Ca2FeO3Br (P4/nmm)

The starting structure is a calculated one from the Materials Cloud three-dimensional crystals database, as copied in the data set Massive Atomic Diversity.

How was it computed?
Our DFT code relaxed the cell in r2SCAN+D3(BJ), with our DFT code's soft PAW datasets, plane waves to 500 eV, Gaussian smearing of 0.1 eV. A copy was also relaxed with rVV10 (our DFT code).

Computing times, on virtual CPUs of a shared AMD EPYC server
Method | k-points | One run
r2SCAN+D3(BJ) (our DFT code) | 8×8×2 | 2 min on 1 CPU
r2SCAN+D3(BJ) (VASP) | 8×8×2 | not given
rVV10 (our DFT code) | 8×8×2 | 81 s on 1 CPU
r2SCAN+rVV10 (our DFT code) | 8×8×2 | 87 s on 1 CPU
HISS (our DFT code) | 4×4×1 | 60 s on 2 CPUs
HSE06+D3(BJ) (our DFT code) | 8×8×2 | 82 s on 8 CPUs
PBEsol+DMFT (w2dynamics) | 10×10×2 | not given
One run is the wall time to compute the 14-atom cell from scratch, at fixed geometry with those k-points, plus any analysis of its bands, orbitals and charges, which differs between methods. DMFT's k-points and times are for primitive cells, which can have fewer atoms, and one run covers its bands and all the iterations of its loop.

r2SCAN+D3(BJ) tends to overstate a metal's moments. r2SCAN+D3(BJ) often misses the gap of magnetic compounds like this one. The formation energy's elemental references include the Br2 molecule. Bulk Ca2FeO3Br was computed with parallel spins. At its relaxed geometry under rVV10, the lower of two antiparallel starts ends about 230 meV per magnetic atom lower, so the moment, gap and stability given are not the ground state's.

Where are the atoms?
The crystal is tetragonal (P4/nmm). Its primitive cell in POSCAR format:
Ca2FeO3Br
1.0
3.8249 0 0
0 3.8249 0
0 0 14.6818
O Ca Fe Br
6 4 2 2
Direct
0.5 0 0.9367
0 0.5 0.0633
0 0 0.2128
0.5 0.5 0.7872
0.5 0.5 0.2128
0 0 0.7872
0.5 0 0.0879
0 0.5 0.9121
0.5 0 0.3129
0 0.5 0.6871
0.5 0 0.8084
0 0.5 0.1916
0.5 0 0.5931
0 0.5 0.4069

What is known of its stability?
At 0 K, rVV10 finds no imaginary vibration at the zone centre.

What does the calculation predict?
Property | Method and value
Formation energy (eV/atom) | r2SCAN+D3(BJ) gives −2.559, rVV10 gives −2.384
Spin moment per atom (μB) | r2SCAN+D3(BJ) gives 0.67, rVV10 gives 0.60
Volume per atom (Å³) | r2SCAN+D3(BJ) gives 15.34, rVV10 gives 15.69
Bulk modulus (GPa) | rVV10 gives 51

It has no band gap in r2SCAN+D3(BJ), and the states at the Fermi level are mainly Fe d. Dynamical mean-field theory (PBEsol+DMFT in w2dynamics; U = 7.2 eV and J = 0.82 eV on Fe d; a static U of 3 eV on Br p and 8 eV on O p) describes the paramagnet at 600 K. Such results depend on U and J, and a gap is typically 0.6 eV off. The paramagnet is an insulator, whose states are 43% Fe d just below the gap and 91% just above. It has a gap of about 2.6 eV and unscreened d moments of up to 4.6 μB.